Relaxed structures: Mg14Si5O24

Biaxial strain was applied to Mg14Si5O24 in the (001) plane. Positive strain is tensile. The atoms and the rest of the lattice relaxed, so that the only stress is the imposed one.

Mg14Si5O24 (Pbam), relaxed in HSE06 (our DFT code):
{"group": "Pbam", "cell": {"a": 10.057, "b": 14.183, "c": 5.87}, "sites": [["Mg", "2b", 0, 0, 0.5], ["Mg", "2d", 0, 0.5, 0.5], ["Mg", "4g", 0.1794, 0.8241, 0], ["Mg", "4h", 0.1458, 0.6745, 0.5], ["Mg", "8i", 0.081, 0.1694, 0.2438], ["Mg", "8i", 0.2468, 0.5024, 0.2404], ["O", "4g", 0.0043, 0.7417, 0], ["O", "4g", 0.1461, 0.0755, 0], ["O", "4g", 0.153, 0.4141, 0], ["O", "4h", 0.028, 0.2596, 0.5], ["O", "4h", 0.1694, 0.4248, 0.5], ["O", "4h", 0.172, 0.0859, 0.5], ["O", "8i", 0.0747, 0.9266, 0.2147], ["O", "8i", 0.0787, 0.5874, 0.2345], ["O", "8i", 0.2468, 0.2619, 0.2821], ["Si", "2a", 0, 0, 0], ["Si", "4g", 0.0023, 0.6248, 0], ["Si", "4h", 0.1739, 0.3112, 0.5]]}

Mg14Si5O24 (Pbam), relaxed in PBEsol (our DFT code):
{"group": "Pbam", "cell": {"a": 10.08, "b": 14.22, "c": 5.884}, "sites": [["Mg", "2b", 0, 0, 0.5], ["Mg", "2d", 0, 0.5, 0.5], ["Mg", "4g", 0.1793, 0.8242, 0], ["Mg", "4h", 0.1462, 0.6743, 0.5], ["Mg", "8i", 0.081, 0.1696, 0.2439], ["Mg", "8i", 0.2467, 0.5025, 0.2403], ["O", "4g", 0.0043, 0.7419, 0], ["O", "4g", 0.1466, 0.0759, 0], ["O", "4g", 0.1537, 0.4143, 0], ["O", "4h", 0.0273, 0.2596, 0.5], ["O", "4h", 0.1695, 0.4254, 0.5], ["O", "4h", 0.1722, 0.0861, 0.5], ["O", "8i", 0.075, 0.9263, 0.2153], ["O", "8i", 0.0788, 0.5872, 0.2353], ["O", "8i", 0.247, 0.2618, 0.2814], ["Si", "2a", 0, 0, 0], ["Si", "4g", 0.0021, 0.6247, 0], ["Si", "4h", 0.1737, 0.3115, 0.5]]}

Mg14Si5O24 (Pbam), relaxed in r2SCAN (our DFT code):
{"group": "Pbam", "cell": {"a": 10.055, "b": 14.187, "c": 5.87}, "sites": [["Mg", "2b", 0, 0, 0.5], ["Mg", "2d", 0, 0.5, 0.5], ["Mg", "4g", 0.1793, 0.8241, 0], ["Mg", "4h", 0.1459, 0.6743, 0.5], ["Mg", "8i", 0.081, 0.1695, 0.2438], ["Mg", "8i", 0.2466, 0.5024, 0.2405], ["O", "4g", 0.0042, 0.7417, 0], ["O", "4g", 0.1465, 0.0757, 0], ["O", "4g", 0.1532, 0.4141, 0], ["O", "4h", 0.0278, 0.2597, 0.5], ["O", "4h", 0.1694, 0.4248, 0.5], ["O", "4h", 0.1721, 0.086, 0.5], ["O", "8i", 0.0749, 0.9264, 0.2152], ["O", "8i", 0.0787, 0.5873, 0.2349], ["O", "8i", 0.247, 0.2618, 0.2818], ["Si", "2a", 0, 0, 0], ["Si", "4g", 0.0023, 0.6248, 0], ["Si", "4h", 0.174, 0.3112, 0.5]]}

Mg14Si5O24 (Pbam), relaxed in AM05 (SIESTA):
{"group": "Pbam", "cell": {"a": 10.137, "b": 14.286, "c": 5.919}, "sites": [["Mg", "2b", 0, 0, 0.5], ["Mg", "2d", 0, 0.5, 0.5], ["Mg", "4g", 0.1791, 0.8242, 0], ["Mg", "4h", 0.1467, 0.6748, 0.5], ["Mg", "8i", 0.0814, 0.1698, 0.2442], ["Mg", "8i", 0.2471, 0.5023, 0.24], ["O", "4g", 0.0045, 0.742, 0], ["O", "4g", 0.1465, 0.0759, 0], ["O", "4g", 0.1539, 0.4142, 0], ["O", "4h", 0.0271, 0.2595, 0.5], ["O", "4h", 0.1696, 0.4257, 0.5], ["O", "4h", 0.1725, 0.0861, 0.5], ["O", "8i", 0.075, 0.9262, 0.2151], ["O", "8i", 0.079, 0.5873, 0.2355], ["O", "8i", 0.2467, 0.2619, 0.2818], ["Si", "2a", 0, 0, 0], ["Si", "4g", 0.002, 0.6245, 0], ["Si", "4h", 0.1731, 0.3117, 0.5]]}

Mg14Si5O24 (Pbam), -1% biaxial strain in the (001) plane, relaxed in HSE06 (our DFT code):
{"group": "Pbam", "cell": {"a": 9.956, "b": 14.041, "c": 5.903}, "sites": [["Mg", "2b", 0, 0, 0.5], ["Mg", "2d", 0, 0.5, 0.5], ["Mg", "4g", 0.1802, 0.8237, 0], ["Mg", "4h", 0.1471, 0.6737, 0.5], ["Mg", "8i", 0.0802, 0.1697, 0.2435], ["Mg", "8i", 0.2468, 0.5022, 0.2398], ["O", "4g", 0.0048, 0.7421, 0], ["O", "4g", 0.1468, 0.0762, 0], ["O", "4g", 0.1534, 0.4143, 0], ["O", "4h", 0.0264, 0.2594, 0.5], ["O", "4h", 0.1697, 0.4255, 0.5], ["O", "4h", 0.1716, 0.0859, 0.5], ["O", "8i", 0.0753, 0.9263, 0.214], ["O", "8i", 0.0789, 0.5873, 0.2343], ["O", "8i", 0.2466, 0.2619, 0.2827], ["Si", "2a", 0, 0, 0], ["Si", "4g", 0.003, 0.6245, 0], ["Si", "4h", 0.1735, 0.3112, 0.5]]}

Mg14Si5O24 (Pbam), -1% biaxial strain in the (001) plane, relaxed in PBEsol (our DFT code):
{"group": "Pbam", "cell": {"a": 9.979, "b": 14.078, "c": 5.919}, "sites": [["Mg", "2b", 0, 0, 0.5], ["Mg", "2d", 0, 0.5, 0.5], ["Mg", "4g", 0.1801, 0.8237, 0], ["Mg", "4h", 0.1474, 0.6736, 0.5], ["Mg", "8i", 0.0802, 0.1699, 0.2436], ["Mg", "8i", 0.2468, 0.5024, 0.2397], ["O", "4g", 0.0047, 0.7423, 0], ["O", "4g", 0.1473, 0.0766, 0], ["O", "4g", 0.1541, 0.4146, 0], ["O", "4h", 0.0258, 0.2593, 0.5], ["O", "4h", 0.1699, 0.4262, 0.5], ["O", "4h", 0.1718, 0.0861, 0.5], ["O", "8i", 0.0756, 0.926, 0.2146], ["O", "8i", 0.0789, 0.5872, 0.2351], ["O", "8i", 0.2469, 0.2618, 0.282], ["Si", "2a", 0, 0, 0], ["Si", "4g", 0.0028, 0.6244, 0], ["Si", "4h", 0.1735, 0.3115, 0.5]]}

Mg14Si5O24 (Pbam), -1% biaxial strain in the (001) plane, relaxed in r2SCAN (our DFT code):
{"group": "Pbam", "cell": {"a": 9.955, "b": 14.046, "c": 5.903}, "sites": [["Mg", "2b", 0, 0, 0.5], ["Mg", "2d", 0, 0.5, 0.5], ["Mg", "4g", 0.1801, 0.8236, 0], ["Mg", "4h", 0.1471, 0.6735, 0.5], ["Mg", "8i", 0.0803, 0.1698, 0.2435], ["Mg", "8i", 0.2466, 0.5022, 0.2399], ["O", "4g", 0.0046, 0.7422, 0], ["O", "4g", 0.1472, 0.0764, 0], ["O", "4g", 0.1537, 0.4144, 0], ["O", "4h", 0.0263, 0.2594, 0.5], ["O", "4h", 0.1697, 0.4256, 0.5], ["O", "4h", 0.1717, 0.086, 0.5], ["O", "8i", 0.0755, 0.9261, 0.2145], ["O", "8i", 0.0788, 0.5872, 0.2346], ["O", "8i", 0.2468, 0.2618, 0.2823], ["Si", "2a", 0, 0, 0], ["Si", "4g", 0.0029, 0.6245, 0], ["Si", "4h", 0.1737, 0.3112, 0.5]]}

Mg14Si5O24 (Pbam), -1% biaxial strain in the (001) plane, relaxed in AM05 (SIESTA):
{"group": "Pbam", "cell": {"a": 10.036, "b": 14.144, "c": 5.953}, "sites": [["Mg", "2b", 0, 0, 0.5], ["Mg", "2d", 0, 0.5, 0.5], ["Mg", "4g", 0.1799, 0.8238, 0], ["Mg", "4h", 0.148, 0.674, 0.5], ["Mg", "8i", 0.0807, 0.1701, 0.2439], ["Mg", "8i", 0.247, 0.5023, 0.2394], ["O", "4g", 0.0048, 0.7424, 0], ["O", "4g", 0.1473, 0.0766, 0], ["O", "4g", 0.1543, 0.4146, 0], ["O", "4h", 0.0256, 0.2592, 0.5], ["O", "4h", 0.17, 0.4265, 0.5], ["O", "4h", 0.1721, 0.0862, 0.5], ["O", "8i", 0.0755, 0.9259, 0.2144], ["O", "8i", 0.0791, 0.5872, 0.2353], ["O", "8i", 0.2466, 0.2619, 0.2824], ["Si", "2a", 0, 0, 0], ["Si", "4g", 0.0027, 0.6242, 0], ["Si", "4h", 0.1728, 0.3117, 0.5]]}

Mg14Si5O24 (Pbam), +1% biaxial strain in the (001) plane, relaxed in HSE06 (our DFT code):
{"group": "Pbam", "cell": {"a": 10.158, "b": 14.325, "c": 5.838}, "sites": [["Mg", "2b", 0, 0, 0.5], ["Mg", "2d", 0, 0.5, 0.5], ["Mg", "4g", 0.1785, 0.8247, 0], ["Mg", "4h", 0.1441, 0.6753, 0.5], ["Mg", "8i", 0.0819, 0.169, 0.2441], ["Mg", "8i", 0.2467, 0.5026, 0.2411], ["O", "4g", 0.0035, 0.7412, 0], ["O", "4g", 0.1456, 0.0749, 0], ["O", "4g", 0.1525, 0.4139, 0], ["O", "4h", 0.0299, 0.2598, 0.5], ["O", "4h", 0.1693, 0.4241, 0.5], ["O", "4h", 0.1724, 0.0859, 0.5], ["O", "8i", 0.074, 0.9269, 0.2154], ["O", "8i", 0.0784, 0.5876, 0.2349], ["O", "8i", 0.2474, 0.2621, 0.2816], ["Si", "2a", 0, 0, 0], ["Si", "4g", 0.0016, 0.6251, 0], ["Si", "4h", 0.1745, 0.3112, 0.5]]}

Mg14Si5O24 (Pbam), +1% biaxial strain in the (001) plane, relaxed in PBEsol (our DFT code):
{"group": "Pbam", "cell": {"a": 10.181, "b": 14.362, "c": 5.852}, "sites": [["Mg", "2b", 0, 0, 0.5], ["Mg", "2d", 0, 0.5, 0.5], ["Mg", "4g", 0.1785, 0.8247, 0], ["Mg", "4h", 0.1448, 0.6751, 0.5], ["Mg", "8i", 0.0819, 0.1693, 0.2442], ["Mg", "8i", 0.2467, 0.5026, 0.241], ["O", "4g", 0.0037, 0.7415, 0], ["O", "4g", 0.1459, 0.0752, 0], ["O", "4g", 0.1532, 0.4141, 0], ["O", "4h", 0.029, 0.2599, 0.5], ["O", "4h", 0.1694, 0.4247, 0.5], ["O", "4h", 0.1726, 0.0861, 0.5], ["O", "8i", 0.0744, 0.9266, 0.216], ["O", "8i", 0.0786, 0.5874, 0.2356], ["O", "8i", 0.2474, 0.2619, 0.2809], ["Si", "2a", 0, 0, 0], ["Si", "4g", 0.0014, 0.6249, 0], ["Si", "4h", 0.1742, 0.3115, 0.5]]}

Mg14Si5O24 (Pbam), +1% biaxial strain in the (001) plane, relaxed in r2SCAN (our DFT code):
{"group": "Pbam", "cell": {"a": 10.156, "b": 14.329, "c": 5.839}, "sites": [["Mg", "2b", 0, 0, 0.5], ["Mg", "2d", 0, 0.5, 0.5], ["Mg", "4g", 0.1784, 0.8246, 0], ["Mg", "4h", 0.1444, 0.6751, 0.5], ["Mg", "8i", 0.0819, 0.1692, 0.2441], ["Mg", "8i", 0.2466, 0.5026, 0.2411], ["O", "4g", 0.0035, 0.7413, 0], ["O", "4g", 0.1459, 0.075, 0], ["O", "4g", 0.1527, 0.414, 0], ["O", "4h", 0.0296, 0.2599, 0.5], ["O", "4h", 0.1693, 0.4242, 0.5], ["O", "4h", 0.1725, 0.0859, 0.5], ["O", "8i", 0.0742, 0.9267, 0.2158], ["O", "8i", 0.0784, 0.5874, 0.2352], ["O", "8i", 0.2474, 0.2619, 0.2813], ["Si", "2a", 0, 0, 0], ["Si", "4g", 0.0016, 0.625, 0], ["Si", "4h", 0.1745, 0.3112, 0.5]]}

Mg14Si5O24 (Pbam), +1% biaxial strain in the (001) plane, relaxed in AM05 (SIESTA):
{"group": "Pbam", "cell": {"a": 10.239, "b": 14.429, "c": 5.888}, "sites": [["Mg", "2b", 0, 0, 0.5], ["Mg", "2d", 0, 0.5, 0.5], ["Mg", "4g", 0.1784, 0.8246, 0], ["Mg", "4h", 0.1454, 0.6755, 0.5], ["Mg", "8i", 0.0822, 0.1695, 0.2445], ["Mg", "8i", 0.247, 0.5025, 0.2407], ["O", "4g", 0.004, 0.7415, 0], ["O", "4g", 0.1459, 0.0752, 0], ["O", "4g", 0.1534, 0.414, 0], ["O", "4h", 0.0287, 0.2597, 0.5], ["O", "4h", 0.1693, 0.425, 0.5], ["O", "4h", 0.1729, 0.0861, 0.5], ["O", "8i", 0.0743, 0.9265, 0.2158], ["O", "8i", 0.0789, 0.5874, 0.2358], ["O", "8i", 0.247, 0.2619, 0.2812], ["Si", "2a", 0, 0, 0], ["Si", "4g", 0.0014, 0.6248, 0], ["Si", "4h", 0.1736, 0.3116, 0.5]]}

Mg14Si5O24 (Pbam), +2% biaxial strain in the (001) plane, relaxed in HSE06 (our DFT code):
{"group": "Pbam", "cell": {"a": 10.258, "b": 14.467, "c": 5.809}, "sites": [["Mg", "2b", 0, 0, 0.5], ["Mg", "2d", 0, 0.5, 0.5], ["Mg", "4g", 0.1774, 0.8252, 0], ["Mg", "4h", 0.1421, 0.6763, 0.5], ["Mg", "8i", 0.0831, 0.1687, 0.2445], ["Mg", "8i", 0.2466, 0.5028, 0.2417], ["O", "4g", 0.0025, 0.7408, 0], ["O", "4g", 0.1452, 0.0742, 0], ["O", "4g", 0.1521, 0.4138, 0], ["O", "4h", 0.0321, 0.26, 0.5], ["O", "4h", 0.1695, 0.4234, 0.5], ["O", "4h", 0.1729, 0.0858, 0.5], ["O", "8i", 0.0732, 0.9272, 0.2159], ["O", "8i", 0.0779, 0.5878, 0.2353], ["O", "8i", 0.2482, 0.2623, 0.2812], ["Si", "2a", 0, 0, 0], ["Si", "4g", 0.0007, 0.6253, 0], ["Si", "4h", 0.1754, 0.3112, 0.5]]}

Mg14Si5O24 (Pbam), +2% biaxial strain in the (001) plane, relaxed in PBEsol (our DFT code):
{"group": "Pbam", "cell": {"a": 10.281, "b": 14.504, "c": 5.823}, "sites": [["Mg", "2b", 0, 0, 0.5], ["Mg", "2d", 0, 0.5, 0.5], ["Mg", "4g", 0.1775, 0.8252, 0], ["Mg", "4h", 0.1429, 0.676, 0.5], ["Mg", "8i", 0.083, 0.169, 0.2445], ["Mg", "8i", 0.2466, 0.5029, 0.2416], ["O", "4g", 0.0028, 0.741, 0], ["O", "4g", 0.1454, 0.0745, 0], ["O", "4g", 0.1527, 0.414, 0], ["O", "4h", 0.0311, 0.26, 0.5], ["O", "4h", 0.1694, 0.4241, 0.5], ["O", "4h", 0.173, 0.0861, 0.5], ["O", "8i", 0.0736, 0.9269, 0.2165], ["O", "8i", 0.0782, 0.5876, 0.236], ["O", "8i", 0.2481, 0.2621, 0.2804], ["Si", "2a", 0, 0, 0], ["Si", "4g", 0.0007, 0.6252, 0], ["Si", "4h", 0.1749, 0.3115, 0.5]]}

Mg14Si5O24 (Pbam), +2% biaxial strain in the (001) plane, relaxed in r2SCAN (our DFT code):
{"group": "Pbam", "cell": {"a": 10.256, "b": 14.471, "c": 5.811}, "sites": [["Mg", "2b", 0, 0, 0.5], ["Mg", "2d", 0, 0.5, 0.5], ["Mg", "4g", 0.1773, 0.8252, 0], ["Mg", "4h", 0.1425, 0.676, 0.5], ["Mg", "8i", 0.083, 0.1689, 0.2445], ["Mg", "8i", 0.2465, 0.5028, 0.2418], ["O", "4g", 0.0026, 0.7408, 0], ["O", "4g", 0.1455, 0.0744, 0], ["O", "4g", 0.1523, 0.4139, 0], ["O", "4h", 0.0316, 0.2601, 0.5], ["O", "4h", 0.1695, 0.4235, 0.5], ["O", "4h", 0.1729, 0.0859, 0.5], ["O", "8i", 0.0735, 0.927, 0.2164], ["O", "8i", 0.078, 0.5876, 0.2356], ["O", "8i", 0.2481, 0.2621, 0.2808], ["Si", "2a", 0, 0, 0], ["Si", "4g", 0.0008, 0.6252, 0], ["Si", "4h", 0.1753, 0.3113, 0.5]]}

Mg14Si5O24 (Pbam), +2% biaxial strain in the (001) plane, relaxed in AM05 (SIESTA):
{"group": "Pbam", "cell": {"a": 10.34, "b": 14.572, "c": 5.859}, "sites": [["Mg", "2b", 0, 0, 0.5], ["Mg", "2d", 0, 0.5, 0.5], ["Mg", "4g", 0.1776, 0.8252, 0], ["Mg", "4h", 0.1439, 0.6763, 0.5], ["Mg", "8i", 0.0832, 0.1692, 0.2448], ["Mg", "8i", 0.247, 0.5027, 0.2413], ["O", "4g", 0.0034, 0.7411, 0], ["O", "4g", 0.1453, 0.0745, 0], ["O", "4g", 0.1529, 0.4138, 0], ["O", "4h", 0.0305, 0.2599, 0.5], ["O", "4h", 0.1693, 0.4243, 0.5], ["O", "4h", 0.1733, 0.0861, 0.5], ["O", "8i", 0.0737, 0.9268, 0.2163], ["O", "8i", 0.0786, 0.5875, 0.2361], ["O", "8i", 0.2474, 0.262, 0.2807], ["Si", "2a", 0, 0, 0], ["Si", "4g", 0.0007, 0.625, 0], ["Si", "4h", 0.1742, 0.3117, 0.5]]}

Mg14Si5O24 (Pbam), +2% biaxial strain in the (001) plane, other dimensions held, relaxed in HSE06 (our DFT code):
{"group": "Pbam", "cell": {"a": 10.258, "b": 14.467, "c": 5.87}, "sites": [["Mg", "2b", 0, 0, 0.5], ["Mg", "2d", 0, 0.5, 0.5], ["Mg", "4g", 0.1785, 0.8248, 0], ["Mg", "4h", 0.1427, 0.6762, 0.5], ["Mg", "8i", 0.0824, 0.1688, 0.2443], ["Mg", "8i", 0.2467, 0.5027, 0.2413], ["O", "4g", 0.0031, 0.7407, 0], ["O", "4g", 0.145, 0.0744, 0], ["O", "4g", 0.1518, 0.4138, 0], ["O", "4h", 0.0316, 0.2598, 0.5], ["O", "4h", 0.1693, 0.4236, 0.5], ["O", "4h", 0.1725, 0.0856, 0.5], ["O", "8i", 0.0733, 0.9273, 0.2146], ["O", "8i", 0.0781, 0.5879, 0.2343], ["O", "8i", 0.2477, 0.2626, 0.2826], ["Si", "2a", 0, 0, 0], ["Si", "4g", 0.0013, 0.6252, 0], ["Si", "4h", 0.1749, 0.3112, 0.5]]}

Mg14Si5O24 (Pbam), +2% biaxial strain in the (001) plane, other dimensions held, relaxed in PBEsol (our DFT code):
{"group": "Pbam", "cell": {"a": 10.281, "b": 14.504, "c": 5.884}, "sites": [["Mg", "2b", 0, 0, 0.5], ["Mg", "2d", 0, 0.5, 0.5], ["Mg", "4g", 0.1785, 0.8248, 0], ["Mg", "4h", 0.1434, 0.6759, 0.5], ["Mg", "8i", 0.0823, 0.1691, 0.2444], ["Mg", "8i", 0.2466, 0.5027, 0.2412], ["O", "4g", 0.0033, 0.741, 0], ["O", "4g", 0.1454, 0.0747, 0], ["O", "4g", 0.1524, 0.4139, 0], ["O", "4h", 0.0306, 0.2599, 0.5], ["O", "4h", 0.1692, 0.4242, 0.5], ["O", "4h", 0.1728, 0.0859, 0.5], ["O", "8i", 0.0737, 0.927, 0.2152], ["O", "8i", 0.0783, 0.5877, 0.235], ["O", "8i", 0.2476, 0.2624, 0.2818], ["Si", "2a", 0, 0, 0], ["Si", "4g", 0.0012, 0.6251, 0], ["Si", "4h", 0.1745, 0.3115, 0.5]]}

Mg14Si5O24 (Pbam), +2% biaxial strain in the (001) plane, other dimensions held, relaxed in r2SCAN (our DFT code):
{"group": "Pbam", "cell": {"a": 10.256, "b": 14.471, "c": 5.87}, "sites": [["Mg", "2b", 0, 0, 0.5], ["Mg", "2d", 0, 0.5, 0.5], ["Mg", "4g", 0.1784, 0.8248, 0], ["Mg", "4h", 0.143, 0.6759, 0.5], ["Mg", "8i", 0.0824, 0.169, 0.2443], ["Mg", "8i", 0.2466, 0.5026, 0.2414], ["O", "4g", 0.0031, 0.7408, 0], ["O", "4g", 0.1454, 0.0746, 0], ["O", "4g", 0.152, 0.4138, 0], ["O", "4h", 0.0312, 0.26, 0.5], ["O", "4h", 0.1693, 0.4237, 0.5], ["O", "4h", 0.1726, 0.0857, 0.5], ["O", "8i", 0.0736, 0.9271, 0.2151], ["O", "8i", 0.0781, 0.5878, 0.2346], ["O", "8i", 0.2476, 0.2625, 0.2822], ["Si", "2a", 0, 0, 0], ["Si", "4g", 0.0013, 0.6251, 0], ["Si", "4h", 0.1748, 0.3113, 0.5]]}

Mg14Si5O24 (Pbam), +2% biaxial strain in the (001) plane, other dimensions held, relaxed in AM05 (SIESTA):
{"group": "Pbam", "cell": {"a": 10.34, "b": 14.572, "c": 5.919}, "sites": [["Mg", "2b", 0, 0, 0.5], ["Mg", "2d", 0, 0.5, 0.5], ["Mg", "4g", 0.1784, 0.8248, 0], ["Mg", "4h", 0.1443, 0.6762, 0.5], ["Mg", "8i", 0.0827, 0.1694, 0.2446], ["Mg", "8i", 0.247, 0.5026, 0.2409], ["O", "4g", 0.0037, 0.7411, 0], ["O", "4g", 0.1453, 0.0747, 0], ["O", "4g", 0.1527, 0.4138, 0], ["O", "4h", 0.0302, 0.2598, 0.5], ["O", "4h", 0.1692, 0.4244, 0.5], ["O", "4h", 0.1731, 0.0859, 0.5], ["O", "8i", 0.0738, 0.9269, 0.2151], ["O", "8i", 0.0786, 0.5877, 0.2352], ["O", "8i", 0.2471, 0.2623, 0.2821], ["Si", "2a", 0, 0, 0], ["Si", "4g", 0.0012, 0.6249, 0], ["Si", "4h", 0.1738, 0.3117, 0.5]]}
